Relaxed structures: Hf2Zr2S5Te3

A uniaxial stress strained Hf2Zr2S5Te3 along [001]. Positive strain is tensile. Indices refer to the conventional cell of the ordered crystal (Pm). The atoms and the rest of the lattice relaxed, so that the only stress is the imposed one.

Hf2Zr2S5Te3 (Pm), relaxed in r2SCAN+D3(BJ) (VASP):
{"group": "Pm", "cell": {"a": 6.479, "b": 3.709, "c": 13.025, "beta": 94.24}, "sites": [["Hf", "1b", 0.0045, 0.5, 0.7523], ["Hf", "1b", 0.0061, 0.5, 0.2441], ["S", "1a", 0.2133, 0, 0.8459], ["S", "1a", 0.2164, 0, 0.3357], ["S", "1a", 0.7839, 0, 0.1602], ["S", "1a", 0.8022, 0, 0.6589], ["S", "1b", 0.2242, 0.5, 0.0917], ["Te", "1b", 0.3058, 0.5, 0.5985], ["Te", "1b", 0.7075, 0.5, 0.9052], ["Te", "1b", 0.7164, 0.5, 0.4041], ["Zr", "1a", 0.0057, 0, 0.0045], ["Zr", "1a", 0.014, 0, 0.4988]]}

Hf2Zr2S5Te3 (Pm), relaxed in rev-vdW-DF2 (VASP):
{"group": "Pm", "cell": {"a": 6.432, "b": 3.685, "c": 12.962, "beta": 93.71}, "sites": [["Hf", "1b", 0.0025, 0.5, 0.7522], ["Hf", "1b", 0.0082, 0.5, 0.2441], ["S", "1a", 0.218, 0, 0.8446], ["S", "1a", 0.2225, 0, 0.3358], ["S", "1a", 0.78, 0, 0.1609], ["S", "1a", 0.7946, 0, 0.6592], ["S", "1b", 0.2314, 0.5, 0.0907], ["Te", "1b", 0.3102, 0.5, 0.5976], ["Te", "1b", 0.7018, 0.5, 0.9069], ["Te", "1b", 0.7104, 0.5, 0.4047], ["Zr", "1a", 0.0074, 0, 0.0045], ["Zr", "1a", 0.0129, 0, 0.4988]]}

Hf2Zr2S5Te3 (Pm), -1.2% uniaxial strain along [001], relaxed in r2SCAN+D3(BJ) (VASP):
{"group": "Pm", "cell": {"a": 6.488, "b": 3.725, "c": 12.869, "beta": 94.65}, "sites": [["Hf", "1b", 0.0053, 0.5, 0.7523], ["Hf", "1b", 0.0053, 0.5, 0.2444], ["S", "1a", 0.2146, 0, 0.8463], ["S", "1a", 0.2174, 0, 0.3359], ["S", "1a", 0.7828, 0, 0.16], ["S", "1a", 0.8017, 0, 0.6587], ["S", "1b", 0.224, 0.5, 0.0919], ["Te", "1b", 0.3065, 0.5, 0.5989], ["Te", "1b", 0.7068, 0.5, 0.9041], ["Te", "1b", 0.7161, 0.5, 0.404], ["Zr", "1a", 0.0051, 0, 0.0044], ["Zr", "1a", 0.0144, 0, 0.4989]]}

Hf2Zr2S5Te3 (Pm), -1.2% uniaxial strain along [001], relaxed in rev-vdW-DF2 (VASP):
{"group": "Pm", "cell": {"a": 6.446, "b": 3.695, "c": 12.806, "beta": 94.02}, "sites": [["Hf", "1b", 0.0029, 0.5, 0.7522], ["Hf", "1b", 0.0078, 0.5, 0.2444], ["S", "1a", 0.2192, 0, 0.8448], ["S", "1a", 0.2238, 0, 0.3359], ["S", "1a", 0.7791, 0, 0.1609], ["S", "1a", 0.7939, 0, 0.659], ["S", "1b", 0.2314, 0.5, 0.0907], ["Te", "1b", 0.3111, 0.5, 0.5979], ["Te", "1b", 0.701, 0.5, 0.9061], ["Te", "1b", 0.71, 0.5, 0.4047], ["Zr", "1a", 0.0067, 0, 0.0044], ["Zr", "1a", 0.0133, 0, 0.4989]]}

Hf2Zr2S5Te3 (Pm), -2.4% uniaxial strain along [001], relaxed in r2SCAN+D3(BJ) (VASP):
{"group": "Pm", "cell": {"a": 6.497, "b": 3.743, "c": 12.714, "beta": 95.23}, "sites": [["Hf", "1b", 0.0041, 0.5, 0.2447], ["Hf", "1b", 0.0064, 0.5, 0.7523], ["S", "1a", 0.2161, 0, 0.8471], ["S", "1a", 0.218, 0, 0.3362], ["S", "1a", 0.7816, 0, 0.1595], ["S", "1a", 0.8014, 0, 0.6583], ["S", "1b", 0.2238, 0.5, 0.0925], ["Te", "1b", 0.3072, 0.5, 0.5997], ["Te", "1b", 0.7064, 0.5, 0.9027], ["Te", "1b", 0.7157, 0.5, 0.4036], ["Zr", "1a", 0.0047, 0, 0.0044], ["Zr", "1a", 0.0146, 0, 0.499]]}

Hf2Zr2S5Te3 (Pm), -2.4% uniaxial strain along [001], relaxed in rev-vdW-DF2 (VASP):
{"group": "Pm", "cell": {"a": 6.46, "b": 3.705, "c": 12.651, "beta": 94.37}, "sites": [["Hf", "1b", 0.0034, 0.5, 0.7521], ["Hf", "1b", 0.0073, 0.5, 0.2447], ["S", "1a", 0.2204, 0, 0.8451], ["S", "1a", 0.2248, 0, 0.336], ["S", "1a", 0.7781, 0, 0.1608], ["S", "1a", 0.7932, 0, 0.6589], ["S", "1b", 0.2314, 0.5, 0.0908], ["Te", "1b", 0.312, 0.5, 0.5983], ["Te", "1b", 0.7002, 0.5, 0.9052], ["Te", "1b", 0.7094, 0.5, 0.4046], ["Zr", "1a", 0.0062, 0, 0.0043], ["Zr", "1a", 0.0135, 0, 0.499]]}

Hf2Zr2S5Te3 (Pm), -3.6% uniaxial strain along [001], relaxed in r2SCAN+D3(BJ) (VASP):
{"group": "Pm", "cell": {"a": 6.514, "b": 3.761, "c": 12.56, "beta": 96.07}, "sites": [["Hf", "1b", 0.0022, 0.5, 0.2449], ["Hf", "1b", 0.0081, 0.5, 0.7523], ["S", "1a", 0.2177, 0, 0.337], ["S", "1a", 0.218, 0, 0.8485], ["S", "1a", 0.78, 0, 0.1582], ["S", "1a", 0.8018, 0, 0.6577], ["S", "1b", 0.2234, 0.5, 0.0939], ["Te", "1b", 0.3079, 0.5, 0.6008], ["Te", "1b", 0.7068, 0.5, 0.9005], ["Te", "1b", 0.7146, 0.5, 0.4026], ["Zr", "1a", 0.0048, 0, 0.0044], ["Zr", "1a", 0.0146, 0, 0.4991]]}

Hf2Zr2S5Te3 (Pm), -3.6% uniaxial strain along [001], relaxed in rev-vdW-DF2 (VASP):
{"group": "Pm", "cell": {"a": 6.474, "b": 3.717, "c": 12.496, "beta": 94.78}, "sites": [["Hf", "1b", 0.0041, 0.5, 0.7521], ["Hf", "1b", 0.0066, 0.5, 0.245], ["S", "1a", 0.2218, 0, 0.8455], ["S", "1a", 0.2257, 0, 0.3361], ["S", "1a", 0.777, 0, 0.1606], ["S", "1a", 0.7926, 0, 0.6588], ["S", "1b", 0.2315, 0.5, 0.091], ["Te", "1b", 0.3128, 0.5, 0.5987], ["Te", "1b", 0.6996, 0.5, 0.9042], ["Te", "1b", 0.7087, 0.5, 0.4045], ["Zr", "1a", 0.0059, 0, 0.0043], ["Zr", "1a", 0.0137, 0, 0.4991]]}

Hf2Zr2S5Te3 (Pm), -3.6% uniaxial strain along [001], other dimensions held, relaxed in r2SCAN+D3(BJ) (VASP):
{"group": "Pm", "cell": {"a": 6.477, "b": 3.709, "c": 12.555, "beta": 94.09}, "sites": [["Hf", "1b", 0.0036, 0.5, 0.7523], ["Hf", "1b", 0.0073, 0.5, 0.2448], ["S", "1a", 0.2175, 0, 0.8445], ["S", "1a", 0.2235, 0, 0.3344], ["S", "1a", 0.7803, 0, 0.1623], ["S", "1a", 0.7964, 0, 0.6598], ["S", "1b", 0.2273, 0.5, 0.0895], ["Te", "1b", 0.3093, 0.5, 0.5978], ["Te", "1b", 0.7018, 0.5, 0.9057], ["Te", "1b", 0.7142, 0.5, 0.4057], ["Zr", "1a", 0.0036, 0, 0.0042], ["Zr", "1a", 0.015, 0, 0.499]]}

Hf2Zr2S5Te3 (Pm), -3.6% uniaxial strain along [001], other dimensions held, relaxed in rev-vdW-DF2 (VASP):
{"group": "Pm", "cell": {"a": 6.431, "b": 3.685, "c": 12.495, "beta": 93.58}, "sites": [["Hf", "1b", 0.0012, 0.5, 0.7521], ["Hf", "1b", 0.0099, 0.5, 0.2448], ["S", "1a", 0.2222, 0, 0.843], ["S", "1a", 0.2302, 0, 0.3345], ["S", "1a", 0.7766, 0, 0.1632], ["S", "1a", 0.7883, 0, 0.6602], ["S", "1b", 0.2348, 0.5, 0.0883], ["Te", "1b", 0.3136, 0.5, 0.5969], ["Te", "1b", 0.6959, 0.5, 0.9077], ["Te", "1b", 0.7081, 0.5, 0.4061], ["Zr", "1a", 0.0053, 0, 0.0041], ["Zr", "1a", 0.0137, 0, 0.499]]}
